Relaxed structures: Ta5Si3

Biaxial strain was applied to Ta5Si3 in the (001) plane. Positive strain is tensile. The atoms and the rest of the lattice relaxed, so that the only stress is the imposed one.

Ta5Si3 (I4/mcm), -1.6% biaxial strain in the (001) plane, relaxed in r2SCAN (VASP):
{"group": "I4/mcm", "cell": {"a": 6.425, "c": 12.022}, "sites": [["Si", "4a", 0, 0, 0.25], ["Si", "8h", 0.1297, 0.3703, 0], ["Ta", "4c", 0, 0, 0], ["Ta", "16l", 0.1651, 0.3349, 0.3496]]}

Ta5Si3 (I4/mcm), -1.6% biaxial strain in the (001) plane, relaxed in PBEsol (VASP):
{"group": "I4/mcm", "cell": {"a": 6.401, "c": 11.978}, "sites": [["Si", "4a", 0, 0, 0.25], ["Si", "8h", 0.1302, 0.3698, 0], ["Ta", "4c", 0, 0, 0], ["Ta", "16l", 0.1648, 0.3352, 0.3491]]}

Ta5Si3 (I4/mcm), -0.8% biaxial strain in the (001) plane, relaxed in r2SCAN (VASP):
{"group": "I4/mcm", "cell": {"a": 6.477, "c": 11.945}, "sites": [["Si", "4a", 0, 0, 0.25], ["Si", "8h", 0.1296, 0.3704, 0], ["Ta", "4c", 0, 0, 0], ["Ta", "16l", 0.1651, 0.3349, 0.3499]]}

Ta5Si3 (I4/mcm), -0.8% biaxial strain in the (001) plane, relaxed in PBEsol (VASP):
{"group": "I4/mcm", "cell": {"a": 6.453, "c": 11.898}, "sites": [["Si", "4a", 0, 0, 0.25], ["Si", "8h", 0.1302, 0.3698, 0], ["Ta", "4c", 0, 0, 0], ["Ta", "16l", 0.1647, 0.3353, 0.3494]]}

Ta5Si3 (I4/mcm), +0.8% biaxial strain in the (001) plane, relaxed in r2SCAN (VASP):
{"group": "I4/mcm", "cell": {"a": 6.582, "c": 11.804}, "sites": [["Si", "4a", 0, 0, 0.25], ["Si", "8h", 0.1296, 0.3704, 0], ["Ta", "4c", 0, 0, 0], ["Ta", "16l", 0.165, 0.335, 0.3504]]}

Ta5Si3 (I4/mcm), +1.6% biaxial strain in the (001) plane, relaxed in r2SCAN (VASP):
{"group": "I4/mcm", "cell": {"a": 6.634, "c": 11.739}, "sites": [["Si", "4a", 0, 0, 0.25], ["Si", "8h", 0.1296, 0.3704, 0], ["Ta", "4c", 0, 0, 0], ["Ta", "16l", 0.1649, 0.3351, 0.3506]]}

Ta5Si3 (I4/mcm), +1.6% biaxial strain in the (001) plane, other dimensions held, relaxed in r2SCAN (VASP):
{"group": "I4/mcm", "cell": {"a": 6.634, "c": 11.873}, "sites": [["Si", "4a", 0, 0, 0.25], ["Si", "8h", 0.1296, 0.3704, 0], ["Ta", "4c", 0, 0, 0], ["Ta", "16l", 0.1651, 0.3349, 0.3506]]}

Ta5Si3 (I4/mcm), +1.6% biaxial strain in the (001) plane, other dimensions held, relaxed in PBEsol (VASP):
{"group": "I4/mcm", "cell": {"a": 6.609, "c": 11.822}, "sites": [["Si", "4a", 0, 0, 0.25], ["Si", "8h", 0.1303, 0.3697, 0], ["Ta", "4c", 0, 0, 0], ["Ta", "16l", 0.1646, 0.3354, 0.3501]]}
